Relaxed structures: IrNi5

Films of IrNi5 were cut with (100) or (110) faces. Each has the bulk's composition, and bare surfaces. Indices refer to the conventional cell of the ordered crystal (C2/m). On the cubic axes of the simpler crystal in which Ni and Ir aren't told apart, (100) is of the type {110} and (110) is of the type {311}. The in-plane lattice was held at the bulk's, and all atoms relaxed.

The (100) surface of IrNi5 (C2/m), 15.0 Å film, spin-polarized, relaxed in PBEsol:
24
Lattice="3.5358 0 0 0 5.0057 0 0 0 26.7722" pbc="T T F"
Ni 0 2.497 6.626
Ni 0 4.948 6.618
Ir 1.768 1.216 7.694
Ni 1.768 3.72 7.761
Ni 0 2.477 9.034
Ni 0 4.952 9.03
Ni 1.768 1.215 10.247
Ni 1.768 3.685 10.263
Ni 0 2.445 11.504
Ir 0 4.948 11.507
Ni 1.768 1.209 12.763
Ni 1.768 3.677 12.765
Ni 0 2.414 14.009
Ni 0 4.951 14.007
Ni 1.768 1.178 15.268
Ir 1.768 3.68 15.265
Ni 0 2.408 16.525
Ni 0 4.944 16.509
Ni 1.768 1.145 17.738
Ni 1.768 3.677 17.742
Ni 0 4.908 19.011
Ir 0 2.407 19.078
Ni 1.768 1.126 20.147
Ni 1.768 3.68 20.154

The (100) surface of IrNi5 (C2/m), 15.0 Å film, spin-polarized, relaxed in r2SCAN (doubtful):
24
Lattice="3.5687 0 0 0 5.0296 0 0 0 26.7722" pbc="T T F"
Ni 0 2.493 6.588
Ni 0 4.932 6.566
Ir 1.784 1.2 7.649
Ni 1.784 3.728 7.75
Ni 0 2.483 8.986
Ni 0 4.956 9.005
Ni 1.784 1.217 10.224
Ni 1.784 3.684 10.249
Ni 0 2.454 11.495
Ir 0 4.97 11.495
Ni 1.784 1.224 12.751
Ni 1.784 3.689 12.758
Ni 0 2.416 14.022
Ni 0 4.98 14.014
Ni 1.784 1.186 15.277
Ir 1.784 3.7 15.277
Ni 0 2.423 16.548
Ni 0 4.986 16.523
Ni 1.784 1.157 17.786
Ni 1.784 3.713 17.767
Ni 0 4.942 19.023
Ir 0 2.44 19.123
Ni 1.784 1.147 20.185
Ni 1.784 3.737 20.206

The (110) surface of IrNi5 (C2/m), 12.8 Å film, spin-polarized, relaxed in PBEsol:
24
Lattice="5.0057 0 0 -1.2778 4.1476 0 0 0 24.7272" pbc="T T F"
Ni -0.04 3.77 6.653
Ni 2.506 3.78 6.661
Ni -0.003 1.523 7.545
Ir 2.493 1.516 7.49
Ni 1.218 3.367 8.671
Ni 3.765 3.38 8.665
Ni 1.248 1.123 9.68
Ni 3.763 1.124 9.675
Ni -0.004 3.01 10.769
Ir 2.5 3.011 10.778
Ni 2.504 0.75 11.822
Ni 0.037 0.762 11.807
Ni 1.241 2.625 12.92
Ni 3.779 2.638 12.905
Ir 3.784 0.377 13.949
Ni 1.282 0.377 13.958
Ni 0.03 2.265 15.047
Ni 2.52 2.264 15.053
Ni 0.059 0.02 16.057
Ni 2.519 0.008 16.062
Ni 1.281 1.865 17.182
Ir 3.79 1.871 17.237
Ni 0.04 3.765 18.074
Ni 2.5 3.756 18.066

The (110) surface of IrNi5 (C2/m), 12.8 Å film, spin-polarized, relaxed in r2SCAN (doubtful):
24
Lattice="5.0296 0.0093 0 -1.2761 4.1723 0 0 0 24.7272" pbc="T T F"
Ni -0.029 3.759 6.608
Ni 2.541 3.801 6.625
Ir 2.523 1.523 7.424
Ni 0.016 1.499 7.526
Ni 1.237 3.392 8.645
Ni 3.797 3.392 8.637
Ni 1.262 1.133 9.648
Ni 3.79 1.141 9.648
Ni 0.007 3.028 10.749
Ir 2.519 3.034 10.77
Ni 0.049 0.764 11.796
Ni 2.508 0.757 11.817
Ni 1.241 2.648 12.932
Ni 3.812 2.664 12.91
Ni 1.283 0.385 13.978
Ir 3.8 0.388 13.957
Ni 0.028 2.279 15.079
Ni 2.529 2.28 15.079
Ni 0.053 0.021 16.082
Ni 2.522 0.029 16.09
Ni 1.274 1.913 17.201
Ir 3.796 1.899 17.303
Ni 0.043 3.825 18.119
Ni 2.503 3.792 18.102
